Crystal record: Au5AgGa (P4/mmm)

The starting structure is a calculated one from the Alexandria database (agm005746917).

Method
We optimised the atoms and lattice with plane-wave r2SCAN in our DFT code, keeping the symmetry. For comparison we relaxed it with PBEsol (our DFT code).

Computing times, on virtual CPUs of a shared AMD EPYC server
Method | k-points | One run
r2SCAN (our DFT code) | 9×9×5 | 54 s on 1 CPU
PBEsol (our DFT code) | 9×9×5 | 33 s on 1 CPU
TM (VASP) | 9×9×5 | not given
r2SCAN+rVV10 (VASP) | 9×9×5 | not given
HSE06 (our DFT code) | 7×7×4 | 50 s on 4 CPUs
HISS+SOC (our DFT code) | 7×7×4 | 2.1 min on 16 CPUs
One run is the wall time to compute the 7-atom cell from scratch, at fixed geometry with those k-points, plus any analysis of its bands, orbitals and charges, which differs between methods.

The resistivity is only the part that phonons cause in a perfect, ordered crystal, by the Boltzmann equation with harmonic phonons and no thermal expansion. In tests, half of 74 compounds measured 1.1 to 2 times r2SCAN's value, or 1.2 to 2.1 times PBEsol's, in part from their defects. A quarter measured more, carbides often several times as much, and a few about a third less than was computed. Spin-orbit coupling is left out, and can matter with Au: in tests with Ta, W, Re, Ir and Pt, leaving it out put the resistivity 4 to 36% low. The mean over directions is the inverse of the mean conductivity, and is near a polycrystal's value.

Properties
Property | r2SCAN | PBEsol
Formation energy (eV/atom) | −0.086 | −0.075
Volume per atom (Å³) | 18.00 | 17.50
Resistivity from phonons at 300 K (mean over directions), in μΩ cm | 7.60 | 6.95
Bulk modulus (GPa) | n/a | 140

It has no band gap in r2SCAN. It has none in HSE06 or HISS+SOC either.

Stability
At 0 K, r2SCAN finds no imaginary vibration in a supercell of 126 atoms.

Structure
Tetragonal, P4/mmm (No. 123), with a = 4.157 Å, c = 7.294 Å
Ga 1d (1/2, 1/2, 1/2)
Ag 1a (0, 0, 0)
Au 1c (1/2, 1/2, 0), 4i (0, 1/2, 0.283)